Relaxed structures: InGa4As2Sb3

Films of InGa4As2Sb3 with (100) faces were cut to different thicknesses. Each has the bulk's composition, and bare surfaces. Indices refer to the conventional cell of the ordered crystal (I-4m2). The in-plane lattice was held at the bulk's, and all atoms relaxed.

InGa4As2Sb3 (I-4m2), relaxed in r2SCAN:
{"group": "I-4m2", "cell": {"a": 4.265, "c": 30.241}, "sites": [["As", "4f", 0, 0.5, 0.1542], ["Ga", "4e", 0, 0, 0.1989], ["Ga", "4e", 0, 0, 0.3905], ["In", "2a", 0, 0, 0], ["Sb", "2d", 0, 0.5, 0.75], ["Sb", "4f", 0, 0.5, 0.5587]]}

InGa4As2Sb3 (I-4m2), relaxed in r2SCAN+rVV10:
{"group": "I-4m2", "cell": {"a": 4.246, "c": 30.108}, "sites": [["As", "4f", 0, 0.5, 0.1543], ["Ga", "4e", 0, 0, 0.1988], ["Ga", "4e", 0, 0, 0.3904], ["In", "2a", 0, 0, 0], ["Sb", "2d", 0, 0.5, 0.75], ["Sb", "4f", 0, 0.5, 0.5587]]}

The (100) surface of InGa4As2Sb3 (I-4m2), 4.3 Å film, relaxed in r2SCAN:
20
Lattice="4.2646 0 0 0 30.2435 0 0 0 15.1273" pbc="T T F"
Sb 0 16.456 5.751
Sb 0 22.492 6.142
Sb 0 28.486 6.055
As 0 10.391 6.518
As 0 4.21 6.722
In 2.132 15.307 7.086
Ga 2.132 21.35 7.138
Ga 2.132 27.368 7.108
Ga 2.132 9.414 7.376
Ga 0 18.427 7.459
Ga 2.132 3.305 7.669
Ga 0 24.535 7.752
In 0 0.185 8.041
Ga 0 6.229 7.989
Ga 0 12.247 8.019
As 2.132 19.332 8.405
As 2.132 25.512 8.61
Sb 2.132 7.37 8.985
Sb 2.132 13.364 9.072
Sb 2.132 1.334 9.377

The (100) surface of InGa4As2Sb3 (I-4m2), 4.3 Å film, relaxed in PBEsol:
20
Lattice="4.2546 0 0 0 30.0978 0 0 0 15.1273" pbc="T T F"
Sb 0 16.393 5.762
Sb 0 22.376 6.127
Sb 0 28.335 6.078
As 0 10.316 6.482
As 0 4.198 6.676
In 2.127 15.249 7.096
Ga 2.127 21.249 7.148
Ga 2.127 27.231 7.148
Ga 2.127 9.36 7.375
Ga 0 18.355 7.481
Ga 2.127 3.306 7.647
Ga 0 24.409 7.752
In 0 0.2 8.032
Ga 0 6.201 7.98
Ga 0 12.183 7.979
As 2.127 19.247 8.451
As 2.127 25.365 8.645
Sb 2.127 7.327 9
Sb 2.127 13.286 9.05
Sb 2.127 1.344 9.365

The (100) surface of InGa4As2Sb3 (I-4m2), 4.3 Å film, relaxed in r2SCAN+rVV10:
20
Lattice="4.2464 0 0 0 30.1005 0 0 0 15.1273" pbc="T T F"
Sb 0 16.312 5.718
Sb 0 28.385 5.984
Sb 0 22.399 6.15
As 0 10.396 6.545
As 0 4.151 6.777
Ga 2.123 27.27 7.046
In 2.123 15.209 7.097
Ga 2.123 21.248 7.134
Ga 2.123 9.406 7.391
Ga 0 18.302 7.399
Ga 2.123 3.252 7.729
Ga 0 24.456 7.736
In 0 0.158 8.03
Ga 0 6.198 7.993
Ga 0 12.219 8.081
As 2.123 19.202 8.35
As 2.123 25.446 8.582
Sb 2.123 7.349 8.978
Sb 2.123 13.335 9.143
Sb 2.123 1.262 9.409

The (100) surface of InGa4As2Sb3 (I-4m2), 6.4 Å film, relaxed in r2SCAN:
30
Lattice="4.2646 0 0 0 30.2435 0 0 0 17.2547" pbc="T T F"
Sb 0 28.38 6.097
Sb 0 17.082 6.156
Sb 0 22.714 6.212
As 0 4.601 6.394
As 0 10.561 6.393
In 2.132 15.468 6.823
Ga 2.132 3.406 6.921
Ga 2.132 9.367 6.918
Ga 2.132 27.108 6.929
Ga 2.132 21.391 6.96
Sb 2.132 1.365 8.627
Ga 0 5.711 8.627
Sb 2.132 7.324 8.627
Ga 0 11.67 8.627
Sb 2.132 13.286 8.627
Ga 0 18.183 8.627
As 2.132 19.598 8.627
Ga 0 23.935 8.627
As 2.132 25.345 8.627
In 0 29.758 8.627
Ga 2.132 3.406 10.333
Ga 2.132 9.367 10.337
Ga 2.132 21.391 10.295
Ga 2.132 27.108 10.326
In 2.132 15.468 10.432
As 0 4.601 10.861
As 0 10.561 10.861
Sb 0 22.714 11.043
Sb 0 17.082 11.099
Sb 0 28.38 11.157

The (100) surface of InGa4As2Sb3 (I-4m2), 6.4 Å film, relaxed in PBEsol:
30
Lattice="4.2546 0 0 0 30.0978 0 0 0 17.2547" pbc="T T F"
Sb 0 28.257 6.095
Sb 0 17.013 6.157
Sb 0 22.619 6.209
As 0 4.583 6.389
As 0 10.519 6.388
Ga 2.127 3.396 6.942
Ga 2.127 9.334 6.949
In 2.127 15.407 6.858
Ga 2.127 26.987 6.947
Ga 2.127 21.299 6.977
Sb 2.127 1.343 8.627
Ga 0 5.654 8.627
Sb 2.127 7.274 8.627
Ga 0 11.584 8.627
Sb 2.127 13.213 8.627
Ga 0 18.073 8.627
As 2.127 19.492 8.627
Ga 0 23.796 8.627
As 2.127 25.21 8.627
In 0 29.575 8.627
Ga 2.127 3.396 10.312
Ga 2.127 9.334 10.305
Ga 2.127 21.299 10.278
Ga 2.127 26.987 10.307
In 2.127 15.407 10.396
As 0 4.583 10.866
As 0 10.519 10.866
Sb 0 22.619 11.045
Sb 0 17.013 11.097
Sb 0 28.257 11.159

The (100) surface of InGa4As2Sb3 (I-4m2), 6.4 Å film, relaxed in r2SCAN+rVV10:
30
Lattice="4.2464 0 0 0 30.1005 0 0 0 17.2547" pbc="T T F"
Sb 0 28.247 6.096
Sb 0 17.016 6.157
Sb 0 22.614 6.21
As 0 4.58 6.394
As 0 10.517 6.393
In 2.123 15.4 6.829
Ga 2.123 3.384 6.925
Ga 2.123 9.323 6.92
Ga 2.123 26.975 6.931
Ga 2.123 21.291 6.96
Sb 2.123 1.35 8.627
Ga 0 5.677 8.627
Sb 2.123 7.288 8.627
Ga 0 11.612 8.627
Sb 2.123 13.225 8.627
Ga 0 18.097 8.627
As 2.123 19.506 8.627
Ga 0 23.814 8.627
As 2.123 25.219 8.627
In 0 29.601 8.627
Ga 2.123 3.384 10.33
Ga 2.123 9.323 10.334
Ga 2.123 21.291 10.294
Ga 2.123 26.975 10.324
In 2.123 15.4 10.426
As 0 4.58 10.86
As 0 10.517 10.862
Sb 0 22.614 11.044
Sb 0 17.016 11.097
Sb 0 28.247 11.158

The (100) surface of InGa4As2Sb3 (I-4m2), 8.5 Å film, relaxed in r2SCAN:
40
Lattice="4.2646 0 0 0 30.2435 0 0 0 19.382" pbc="T T F"
As 0 10.64 6.04
As 0 4.49 6.062
Sb 0 28.099 6.212
Sb 0 17.344 6.284
Ga 2.132 9.474 6.606
Ga 2.132 3.381 6.742
Sb 0 22.746 6.667
In 2.132 15.724 6.958
Ga 2.132 27.029 7.307
Ga 2.132 21.484 7.531
Ga 0 5.819 8.139
Sb 2.132 7.39 8.2
Ga 0 11.804 8.214
Sb 2.132 13.363 8.444
In 0 29.882 8.427
Sb 2.132 1.448 8.519
Ga 0 18.288 8.78
Ga 0 24.072 8.989
As 2.132 19.638 9.105
As 2.132 25.443 9.149
As 0 10.322 10.233
As 0 4.516 10.277
Ga 2.132 8.95 10.393
Ga 2.132 3.167 10.602
Sb 0 16.57 10.863
Sb 0 28.485 10.938
In 2.132 14.76 10.955
Ga 2.132 20.94 11.243
Sb 0 22.511 11.182
Ga 2.132 26.926 11.168
Ga 0 6.362 11.851
Ga 0 11.907 12.075
In 0 0.603 12.424
Ga 0 18.503 12.64
Sb 2.132 7.624 12.715
Ga 0 24.596 12.776
Sb 2.132 2.222 13.098
Sb 2.132 12.978 13.17
As 2.132 19.611 13.32
As 2.132 25.762 13.342

The (100) surface of InGa4As2Sb3 (I-4m2), 8.5 Å film, relaxed in PBEsol:
40
Lattice="4.2546 0 0 0 30.0978 0 0 0 19.382" pbc="T T F"
As 0 10.586 6.025
As 0 4.46 6.063
Sb 0 27.974 6.223
Sb 0 17.261 6.279
Ga 2.127 9.428 6.623
Sb 0 22.657 6.672
Ga 2.127 3.362 6.772
In 2.127 15.659 6.988
Ga 2.127 26.917 7.336
Ga 2.127 21.403 7.555
Ga 0 5.776 8.143
Sb 2.127 7.343 8.208
Ga 0 11.742 8.198
Sb 2.127 13.292 8.445
In 0 29.728 8.442
Sb 2.127 1.43 8.545
Ga 0 18.196 8.769
Ga 0 23.957 8.999
As 2.127 19.535 9.106
As 2.127 25.321 9.17
As 0 10.272 10.212
As 0 4.486 10.276
Ga 2.127 8.908 10.383
Ga 2.127 3.147 10.613
Sb 0 16.479 10.837
In 2.127 14.679 10.94
Sb 0 28.341 10.937
Ga 2.127 20.825 11.239
Sb 0 22.391 11.174
Ga 2.127 26.79 11.184
Ga 0 6.354 11.827
Ga 0 11.868 12.046
In 0 0.61 12.394
Ga 0 18.411 12.61
Sb 2.127 7.608 12.71
Ga 0 24.477 12.759
Sb 2.127 2.212 13.103
Sb 2.127 12.925 13.159
As 2.127 19.509 13.319
As 2.127 25.635 13.357

The (100) surface of InGa4As2Sb3 (I-4m2), 8.5 Å film, relaxed in r2SCAN+rVV10:
40
Lattice="4.2464 0 0 0 30.1005 0 0 0 19.382" pbc="T T F"
As 0 10.601 6.045
As 0 4.472 6.058
Sb 0 27.96 6.203
Sb 0 17.275 6.295
Ga 2.123 9.435 6.615
Ga 2.123 3.366 6.744
Sb 0 22.638 6.664
In 2.123 15.658 6.985
Ga 2.123 26.896 7.307
Ga 2.123 21.379 7.539
Ga 0 5.79 8.136
Sb 2.123 7.357 8.206
Ga 0 11.746 8.222
In 0 29.731 8.416
Sb 2.123 1.438 8.517
Sb 2.123 13.3 8.461
Ga 0 18.201 8.79
Ga 0 23.953 8.985
As 2.123 19.543 9.118
As 2.123 25.319 9.149
As 0 10.269 10.233
As 0 4.493 10.264
Ga 2.123 8.903 10.397
Ga 2.123 3.15 10.592
Sb 0 16.488 10.865
Sb 0 28.35 10.921
In 2.123 14.68 10.966
Ga 2.123 20.84 11.246
Sb 0 22.407 11.176
Ga 2.123 26.796 11.16
Ga 0 6.329 11.843
Ga 0 11.845 12.075
In 0 0.608 12.397
Ga 0 18.416 12.638
Sb 2.123 7.588 12.718
Ga 0 24.485 12.767
Sb 2.123 2.224 13.087
Sb 2.123 12.91 13.179
As 2.123 19.522 13.324
As 2.123 25.651 13.337
